Relaxed structures: SnO

Sheets with different numbers of (001) layers were taken from layered SnO, stacked as in the bulk. Each sheet stands free in vacuum, and its atoms and in-plane lattice relaxed.

SnO (P4/nmm), relaxed in PBE+D3(BJ) (VASP):
{"group": "P4/nmm", "origin": 2, "cell": {"a": 3.838, "c": 4.746}, "sites": [["O", "2a", 0.25, 0.75, 0], ["Sn", "2c", 0.25, 0.25, 0.7552]]}

A sheet of SnO (P4/nmm), 1 layer, relaxed in PBE+D3(BJ) (VASP):
4
Lattice="3.8195 0 0 0 3.8195 0 0 0 15.3231" pbc="T T F"
Sn 0 1.91 6.475
O 0 0 7.662
O 1.91 1.91 7.662
Sn 1.91 0 8.849

A sheet of SnO (P4/nmm), 2 layers, relaxed in PBE+D3(BJ) (VASP):
8
Lattice="3.8275 0 0 0 3.8275 0 0 0 20.0707" pbc="T T F"
Sn 0 1.914 6.447
O 0 0 7.625
O 1.914 1.914 7.625
Sn 1.914 0 8.799
Sn 0 1.914 11.271
O 0 0 12.446
O 1.914 1.914 12.446
Sn 1.914 0 13.624

A sheet of SnO (P4/nmm), 3 layers, relaxed in PBE+D3(BJ) (VASP):
12
Lattice="3.8312 0 0 0 3.8312 0 0 0 24.8183" pbc="T T F"
Sn 0 1.916 6.436
O 0 0 7.612
O 1.916 1.916 7.612
Sn 1.916 0 8.785
Sn 0 1.916 11.244
O 0 0 12.409
O 1.916 1.916 12.409
Sn 1.916 0 13.574
Sn 0 1.916 16.033
O 0 0 17.206
O 1.916 1.916 17.206
Sn 1.916 0 18.382

A sheet of SnO (P4/nmm), 5 layers, relaxed in PBE+D3(BJ) (VASP):
20
Lattice="3.8334 0 0 0 3.8334 0 0 0 34.3134" pbc="T T F"
Sn 0 1.917 6.426
O 0 0 7.601
O 1.917 1.917 7.601
Sn 1.917 0 8.774
Sn 0 1.917 11.227
O 0 0 12.391
O 1.917 1.917 12.391
Sn 1.917 0 13.555
Sn 0 1.917 15.993
O 0 0 17.157
O 1.917 1.917 17.157
Sn 1.917 0 18.321
Sn 0 1.917 20.758
O 0 0 21.922
O 1.917 1.917 21.922
Sn 1.917 0 23.087
Sn 0 1.917 25.54
O 0 0 26.712
O 1.917 1.917 26.712
Sn 1.917 0 27.888
